Relaxed structures from a DFT study of Si on Ca's site in CaF2 (Fm-3m)

They can include metastable forms and reference structures, such as a clean host or a free molecule. Learned potentials proposed many of the starting structures, and made any amorphous part.

A periodic cell (Ca19F40Si, charge -1, atomic moments summing to 0.4 μB), relaxed in r2SCAN:
60
Lattice="-2.7192 5.4383 8.1575 8.1575 5.4383 2.7192 -8.1575 5.4383 -2.7192" pbc="T T T"
F -6.694 6.949 -1.209
Ca -2.813 2.807 -0.019
Ca -5.49 5.466 -0.024
Ca -2.718 8.183 -0.008
F -1.393 4.037 1.333
F -4.113 4.112 1.318
F -1.355 6.731 1.319
F 1.365 6.765 1.35
F 1.328 4.131 1.382
F 3.997 4.085 1.362
F -6.81 6.81 1.433
F -4.092 6.824 1.377
F -4.154 9.53 1.378
F 1.472 9.39 1.516
F -1.525 9.279 1.649
Ca 0.051 2.761 2.738
Ca -2.723 5.458 2.689
Ca 2.729 5.452 2.717
Si 7.308 5.56 2.716
Ca 0.045 8.139 2.738
Ca -5.447 8.159 2.749
Ca -2.754 10.835 2.736
F -9.404 9.383 3.91
F -1.365 4.099 4.003
F -1.365 6.798 4.019
F 6.849 6.841 4.018
F -1.348 12.231 4.001
F 1.355 4.092 4.101
F -4.087 6.799 4.14
F 1.384 6.792 4.095
F 4.106 6.838 4.093
F -6.748 9.531 4.091
F -4.055 9.509 4.089
F -4.063 12.23 4.063
F -1.338 9.548 4.171
F 1.353 9.53 4.151
Ca -2.648 8.173 5.431
Ca 2.711 8.166 5.448
Ca -5.418 10.891 5.443
Ca -2.681 13.584 5.392
Ca -0.026 5.439 5.468
Ca -0.002 10.887 5.467
F -1.234 6.931 6.657
F 4.077 9.542 6.684
F -4.031 6.836 6.844
F 1.41 6.796 6.812
F -4.079 9.471 6.785
F 1.344 9.506 6.817
F -6.779 9.563 6.771
F -1.36 9.551 6.842
F -6.752 12.24 6.803
F -4.047 12.169 6.791
F -1.368 12.203 6.782
F 1.347 12.242 6.826
Ca 2.66 10.838 8.137
Ca -0.059 13.651 8.148
Ca -0.036 8.12 8.171
Ca -2.722 10.865 8.155
F 3.907 9.281 9.211
F 1.37 12.277 9.505
